Relaxed structures: Ti2MoC2Si

In Ti2MoC2Si, every Mo atom was replaced by V or W. Each began in the structure of Ti2MoC2Si, and the atoms and the lattice relaxed within its symmetry.

Ti2MoC2Si (P3m1), relaxed in vdW-DF2 (VASP):
{"group": "P3m1", "cell": {"a": 3.134, "c": 17.951}, "sites": [["C", "1b", "1/3", "2/3", 0.0748], ["C", "1b", "1/3", "2/3", 0.4277], ["C", "1c", "2/3", "1/3", 0.573], ["C", "1c", "2/3", "1/3", 0.9253], ["Mo", "1a", 0, 0, 0.0028], ["Mo", "1b", "1/3", "2/3", 0.8571], ["Si", "1a", 0, 0, 0.2518], ["Si", "1a", 0, 0, 0.7493], ["Ti", "1a", 0, 0, 0.5007], ["Ti", "1b", "1/3", "2/3", 0.636], ["Ti", "1c", "2/3", "1/3", 0.1364], ["Ti", "1c", "2/3", "1/3", 0.3651]]}

Ti2MoC2Si (P3m1), relaxed in HSE03 (our DFT code):
{"group": "P3m1", "cell": {"a": 3.043, "c": 17.601}, "sites": [["C", "1b", "1/3", "2/3", 0.073], ["C", "1b", "1/3", "2/3", 0.4284], ["C", "1c", "2/3", "1/3", 0.5731], ["C", "1c", "2/3", "1/3", 0.9254], ["Mo", "1a", 0, 0, 0.0018], ["Mo", "1b", "1/3", "2/3", 0.8585], ["Si", "1a", 0, 0, 0.2512], ["Si", "1a", 0, 0, 0.7507], ["Ti", "1a", 0, 0, 0.5011], ["Ti", "1b", "1/3", "2/3", 0.6364], ["Ti", "1c", "2/3", "1/3", 0.1349], ["Ti", "1c", "2/3", "1/3", 0.3655]]}

Ti2VC2Si (P3m1), relaxed in PBEsol (our DFT code):
{"group": "P3m1", "cell": {"a": 3.001, "c": 17.256}, "sites": [["C", "1b", "1/3", "2/3", 0.0635], ["C", "1b", "1/3", "2/3", 0.4289], ["C", "1c", "2/3", "1/3", 0.5765], ["C", "1c", "2/3", "1/3", 0.9262], ["Si", "1a", 0, 0, 0.2467], ["Si", "1a", 0, 0, 0.7582], ["Ti", "1a", 0, 0, 0.5028], ["Ti", "1b", "1/3", "2/3", 0.6417], ["Ti", "1c", "2/3", "1/3", 0.1291], ["Ti", "1c", "2/3", "1/3", 0.3637], ["V", "1a", 0, 0, 0.9951], ["V", "1b", "1/3", "2/3", 0.8676]]}

Ti2VC2Si (P3m1), relaxed in vdW-DF2 (VASP):
{"group": "P3m1", "cell": {"a": 3.101, "c": 17.564}, "sites": [["C", "1b", "1/3", "2/3", 0.0649], ["C", "1b", "1/3", "2/3", 0.428], ["C", "1c", "2/3", "1/3", 0.5771], ["C", "1c", "2/3", "1/3", 0.9253], ["Si", "1a", 0, 0, 0.2467], ["Si", "1a", 0, 0, 0.7582], ["Ti", "1a", 0, 0, 0.5028], ["Ti", "1b", "1/3", "2/3", 0.6419], ["Ti", "1c", "2/3", "1/3", 0.1294], ["Ti", "1c", "2/3", "1/3", 0.3635], ["V", "1a", 0, 0, 0.995], ["V", "1b", "1/3", "2/3", 0.8672]]}

Ti2VC2Si (P3m1), relaxed in r2SCAN+SOC (our DFT code):
{"group": "P3m1", "cell": {"a": 3.025, "c": 17.333}, "sites": [["C", "1b", "1/3", "2/3", 0.0638], ["C", "1b", "1/3", "2/3", 0.4286], ["C", "1c", "2/3", "1/3", 0.5769], ["C", "1c", "2/3", "1/3", 0.9258], ["Si", "1a", 0, 0, 0.2465], ["Si", "1a", 0, 0, 0.7585], ["Ti", "1a", 0, 0, 0.5029], ["Ti", "1b", "1/3", "2/3", 0.6421], ["Ti", "1c", "2/3", "1/3", 0.1292], ["Ti", "1c", "2/3", "1/3", 0.3635], ["V", "1a", 0, 0, 0.995], ["V", "1b", "1/3", "2/3", 0.8672]]}

Ti2VC2Si (P3m1), relaxed in HSE06 (our DFT code):
{"group": "P3m1", "cell": {"a": 3.007, "c": 17.223}, "sites": [["C", "1b", "1/3", "2/3", 0.063], ["C", "1b", "1/3", "2/3", 0.4287], ["C", "1c", "2/3", "1/3", 0.5772], ["C", "1c", "2/3", "1/3", 0.9255], ["Si", "1a", 0, 0, 0.2463], ["Si", "1a", 0, 0, 0.7593], ["Ti", "1a", 0, 0, 0.5032], ["Ti", "1b", "1/3", "2/3", 0.6423], ["Ti", "1c", "2/3", "1/3", 0.1285], ["Ti", "1c", "2/3", "1/3", 0.3638], ["V", "1a", 0, 0, 0.9947], ["V", "1b", "1/3", "2/3", 0.8673]]}

Ti2VC2Si (P3m1), relaxed in HSE03 (our DFT code):
{"group": "P3m1", "cell": {"a": 3.009, "c": 17.24}, "sites": [["C", "1b", "1/3", "2/3", 0.0631], ["C", "1b", "1/3", "2/3", 0.4288], ["C", "1c", "2/3", "1/3", 0.5771], ["C", "1c", "2/3", "1/3", 0.9256], ["Si", "1a", 0, 0, 0.2463], ["Si", "1a", 0, 0, 0.7592], ["Ti", "1a", 0, 0, 0.5032], ["Ti", "1b", "1/3", "2/3", 0.6423], ["Ti", "1c", "2/3", "1/3", 0.1285], ["Ti", "1c", "2/3", "1/3", 0.3639], ["V", "1a", 0, 0, 0.9947], ["V", "1b", "1/3", "2/3", 0.8674]]}

Ti2WC2Si (P3m1), relaxed in vdW-DF2 (VASP):
{"group": "P3m1", "cell": {"a": 3.135, "c": 17.947}, "sites": [["C", "1b", "1/3", "2/3", 0.0741], ["C", "1b", "1/3", "2/3", 0.4278], ["C", "1c", "2/3", "1/3", 0.5731], ["C", "1c", "2/3", "1/3", 0.9258], ["Si", "1a", 0, 0, 0.252], ["Si", "1a", 0, 0, 0.7488], ["Ti", "1a", 0, 0, 0.5008], ["Ti", "1b", "1/3", "2/3", 0.636], ["Ti", "1c", "2/3", "1/3", 0.1368], ["Ti", "1c", "2/3", "1/3", 0.3652], ["W", "1a", 0, 0, 0.0034], ["W", "1b", "1/3", "2/3", 0.8562]]}

Ti2WC2Si (P3m1), relaxed in r2SCAN+SOC (our DFT code):
{"group": "P3m1", "cell": {"a": 3.059, "c": 17.68}, "sites": [["C", "1b", "1/3", "2/3", 0.0728], ["C", "1b", "1/3", "2/3", 0.4283], ["C", "1c", "2/3", "1/3", 0.5731], ["C", "1c", "2/3", "1/3", 0.9259], ["Si", "1a", 0, 0, 0.2515], ["Si", "1a", 0, 0, 0.7497], ["Ti", "1a", 0, 0, 0.501], ["Ti", "1b", "1/3", "2/3", 0.6366], ["Ti", "1c", "2/3", "1/3", 0.136], ["Ti", "1c", "2/3", "1/3", 0.3651], ["W", "1a", 0, 0, 0.0027], ["W", "1b", "1/3", "2/3", 0.8573]]}

Ti2WC2Si (P3m1), relaxed in HSE06 (our DFT code):
{"group": "P3m1", "cell": {"a": 3.045, "c": 17.601}, "sites": [["C", "1b", "1/3", "2/3", 0.0732], ["C", "1b", "1/3", "2/3", 0.4284], ["C", "1c", "2/3", "1/3", 0.5729], ["C", "1c", "2/3", "1/3", 0.9259], ["Si", "1a", 0, 0, 0.2515], ["Si", "1a", 0, 0, 0.7497], ["Ti", "1a", 0, 0, 0.501], ["Ti", "1b", "1/3", "2/3", 0.6362], ["Ti", "1c", "2/3", "1/3", 0.1356], ["Ti", "1c", "2/3", "1/3", 0.3654], ["W", "1a", 0, 0, 0.0023], ["W", "1b", "1/3", "2/3", 0.8577]]}

Ti2WC2Si (P3m1), relaxed in HSE03 (our DFT code):
{"group": "P3m1", "cell": {"a": 3.047, "c": 17.618}, "sites": [["C", "1b", "1/3", "2/3", 0.0732], ["C", "1b", "1/3", "2/3", 0.4284], ["C", "1c", "2/3", "1/3", 0.5729], ["C", "1c", "2/3", "1/3", 0.9259], ["Si", "1a", 0, 0, 0.2515], ["Si", "1a", 0, 0, 0.7497], ["Ti", "1a", 0, 0, 0.501], ["Ti", "1b", "1/3", "2/3", 0.6361], ["Ti", "1c", "2/3", "1/3", 0.1356], ["Ti", "1c", "2/3", "1/3", 0.3655], ["W", "1a", 0, 0, 0.0023], ["W", "1b", "1/3", "2/3", 0.858]]}
